Relaxed structures: YScInN3

Films of YScInN3 with (11-20) faces were cut to different thicknesses. Each has the bulk's composition, and bare surfaces. The in-plane lattice was held at the bulk's, and all atoms relaxed.

The (11-20) surface of YScInN3 (P3m1), 5.0 Å film, relaxed in PBEsol:
18
Lattice="7.9458 0 0 0 5.7513 0 0 0 16.3205" pbc="T T F"
In 5.441 0.795 6.498
N 4.263 2.498 6.498
Y 2.444 5.112 6.454
N 1.206 1.121 6.626
N 6.668 4.795 6.616
Sc 7.853 2.901 6.691
Sc 7.887 0.11 8.16
N 6.828 1.96 8.16
Y 2.728 2.071 8.16
In 5.299 3.732 8.16
N 1.199 3.942 8.16
N 3.74 5.505 8.16
Sc 7.853 2.901 9.629
N 1.206 1.121 9.694
N 6.668 4.795 9.704
In 5.441 0.795 9.823
N 4.263 2.498 9.822
Y 2.444 5.112 9.867

The (11-20) surface of YScInN3 (P3m1), 6.6 Å film, relaxed in PBEsol:
24
Lattice="7.9458 0 0 0 5.7513 0 0 0 17.9808" pbc="T T F"
Y 2.616 4.833 6.447
N 4.077 2.794 6.504
In 5.354 0.953 6.634
N 6.668 4.852 6.58
N 1.186 1.035 6.704
Sc 7.904 2.803 6.758
N 1.292 3.872 7.936
In 5.334 3.844 7.967
N 3.906 5.67 8.019
Sc 7.889 5.747 8.008
Y 2.69 1.926 8.085
N 6.704 1.931 8.176
N 6.704 4.806 9.804
Y 2.69 4.801 9.895
N 1.292 0.997 10.045
In 5.334 0.968 10.014
N 3.906 2.794 9.962
Sc 7.889 2.871 9.973
Sc 7.904 5.679 11.222
In 5.354 3.829 11.347
N 1.186 3.911 11.277
N 6.668 1.976 11.4
Y 2.616 1.958 11.533
N 4.077 5.669 11.477

The (11-20) surface of YScInN3 (P3m1), 8.3 Å film, relaxed in PBEsol:
30
Lattice="7.9458 0 0 0 5.7513 0 0 0 19.6411" pbc="T T F"
Y 2.467 4.99 6.425
In 5.417 0.85 6.546
N 4.21 2.612 6.473
N 6.693 4.809 6.645
N 1.164 1.046 6.664
Sc 7.835 2.869 6.767
In 5.284 3.799 8.033
N 1.255 3.883 8.039
N 3.865 5.628 8.001
Y 2.693 1.967 8.062
Sc 7.912 0.065 8.163
N 6.769 1.939 8.241
N 1.308 0.964 9.821
In 5.369 0.962 9.821
N 4.064 2.847 9.821
Sc 7.871 2.916 9.821
Y 2.652 4.845 9.821
N 6.659 4.824 9.821
N 6.769 1.939 11.401
Sc 7.912 0.065 11.478
Y 2.693 1.967 11.579
In 5.284 3.799 11.609
N 1.255 3.883 11.602
N 3.865 5.628 11.641
Sc 7.835 2.869 12.874
N 1.164 1.046 12.977
N 6.693 4.809 12.996
In 5.417 0.85 13.095
N 4.21 2.612 13.168
Y 2.467 4.99 13.216

The (11-20) surface of YScInN3 (P3m1), 10.0 Å film, relaxed in PBEsol:
36
Lattice="7.9458 0 0 0 5.7513 0 0 0 21.3014" pbc="T T F"
Y 2.516 4.916 6.413
N 4.139 2.7 6.453
In 5.382 0.896 6.588
N 6.674 4.815 6.649
N 1.162 1.03 6.688
Sc 7.85 2.843 6.79
Y 2.693 1.945 8.035
In 5.277 3.806 7.997
N 1.285 3.878 7.98
N 3.87 5.652 7.971
Sc 7.895 0.032 8.109
N 6.725 1.921 8.224
N 4.042 2.868 9.834
Y 2.664 4.819 9.811
N 1.263 0.965 9.921
In 5.376 0.99 9.897
Sc 7.908 2.866 9.942
N 6.711 4.82 9.85
N 1.263 3.841 11.381
In 5.376 3.866 11.404
Sc 7.908 5.741 11.359
Y 2.664 1.944 11.491
N 6.711 1.944 11.451
N 4.042 5.744 11.468
N 6.725 4.797 13.078
Sc 7.895 2.907 13.192
In 5.277 0.93 13.304
N 1.285 1.003 13.322
N 3.87 2.777 13.331
Y 2.693 4.821 13.266
Sc 7.85 5.719 14.511
N 1.162 3.905 14.614
N 6.674 1.939 14.652
In 5.382 3.772 14.714
N 4.139 5.575 14.849
Y 2.516 2.04 14.888
